Computed properties of Y3CdGaS7 (P63)

Y3CdGaS7 was derived from Y3CdAlS7 (P63; itself made from Gd3MnAlS7 by substitution) by replacing Al by Ga.

Method
We optimised the atoms and lattice with plane-wave PBEsol in VASP, keeping the symmetry. For comparison we relaxed it with the machine-learned potential PET-MAD-S 1.6.

Computing times, on virtual CPUs of a shared server
Method | k-points | One run
PBEsol (VASP) | 3×3×4 | 6.2 min on 2 CPUs
PET-MAD-S 1.6 | n/a | under 1 s on 1 CPU
One run is the wall time to compute the 24-atom cell from scratch, at fixed geometry with those k-points, plus any analysis of its bands, orbitals and charges, which differs between methods.

The formation energy's elemental references include the S8 molecule. In PBEsol, the conduction edge lies off the points of symmetry and was only roughly located, which at times puts the electron mass 10% or more off.

Properties
Band gap (eV): PBEsol gives 2.06
Formation energy (eV/atom): PBEsol gives −1.559, PET-MAD-S 1.6 gives −1.803
Volume per atom (Å³): PBEsol gives 20.46, PET-MAD-S 1.6 gives 21.37
Bulk modulus (GPa): PET-MAD-S 1.6 gives 57
Harmonic-mean electron mass (m_e): PBEsol gives 0.546

In PBEsol the gap is nearly direct; the valence edge is mainly S p.

Stability
At 0 K, PET-MAD-S 1.6 finds no imaginary vibration in a supercell of 48 atoms.

Structure
Hexagonal, P63 (No. 173), with a = 9.588 Å, c = 6.169 Å
Ga 2b (1/3, 2/3, 0.159)
S 6c (0.1139, 0.2615, 0.314), 6c (0.5198, 0.0884, 0.498), 2b (2/3, 1/3, 0.025)
Y 6c (0.3805, 0.2253, 0.234)
Cd 2a (0, 0, 0.045)

Y has 7 S at 2.72 to 2.99 Å; Cd has 6 S at 2.60 to 2.74 Å; Ga has 4 S at 2.26 to 2.28 Å.